Relaxed structures: CdZn3O4

The amount of Ga in strained CdZn3O4 was varied, by putting it in place of one Zn atom (site 3 of 3) in cells of 32 and 16 atoms. In each cell the atoms and the lattice normal to the strained plane relaxed.

CdZn3O4 (P3m1), under +0.75% of biaxial strain in the (0001) plane, relaxed in PBEsol (VASP):
{"group": "P3m1", "cell": {"a": 3.318, "c": 10.844}, "sites": [["Cd", "1a", 0, 0, 0.2559], ["O", "1a", 0, 0, 0.4596], ["O", "1a", 0, 0, 0.932], ["O", "1c", "2/3", "1/3", 0.1663], ["O", "1c", "2/3", "1/3", 0.6958], ["Zn", "1a", 0, 0, 0.7505], ["Zn", "1c", "2/3", "1/3", 0.514], ["Zn", "1c", "2/3", "1/3", 0.9866]]}

Ga substituting for Zn (site 3 of 3) in CdZn3O4 (P3m1), under +0.75% of biaxial strain in the (0001) plane, 8.33% Ga, relaxed in PBEsol (VASP):
{"group": "P3m1", "cell": {"a": 6.636, "c": 10.907}, "sites": [["Cd", "1c", "2/3", "1/3", 0.2539], ["Cd", "3d", 0.1668, 0.3337, 0.255], ["Ga", "1a", 0, 0, 0.516], ["O", "1a", 0, 0, 0.1658], ["O", "1a", 0, 0, 0.6883], ["O", "1c", "2/3", "1/3", 0.4584], ["O", "1c", "2/3", "1/3", 0.9316], ["O", "3d", 0.001, 0.5005, 0.1652], ["O", "3d", 0.1587, 0.3173, 0.4645], ["O", "3d", 0.1662, 0.3323, 0.9303], ["O", "3d", 0.5002, 0.0003, 0.6949], ["Zn", "1a", 0, 0, 0.9877], ["Zn", "1c", "2/3", "1/3", 0.752], ["Zn", "3d", 0.1689, 0.3378, 0.7515], ["Zn", "3d", 0.5, 0, 0.9869], ["Zn", "3d", 0.5024, 0.0048, 0.5147]]}

Ga substituting for Zn (site 3 of 3) in CdZn3O4 (P3m1), under +0.75% of biaxial strain in the (0001) plane, 16.7% Ga, spin-polarized, relaxed in PBEsol (VASP):
16
Lattice="-1.6591 2.8737 0 -1.6591 -2.8737 0 0 0 21.8984" pbc="T T T"
O -1.659 0.958 1.755
Cd 0 0 2.711
O 0 0 5.189
Ga -1.659 0.958 5.639
O -1.659 0.958 7.53
Zn 0 0 8.274
O 0 0 10.18
Zn -1.659 0.958 10.877
O -1.659 0.958 12.783
Cd 0 0 13.802
O 0 0 16.006
Zn -1.659 0.958 16.587
O -1.659 0.958 18.571
Zn 0 0 19.136
O 0 0 21.124
Zn -1.659 0.958 21.68
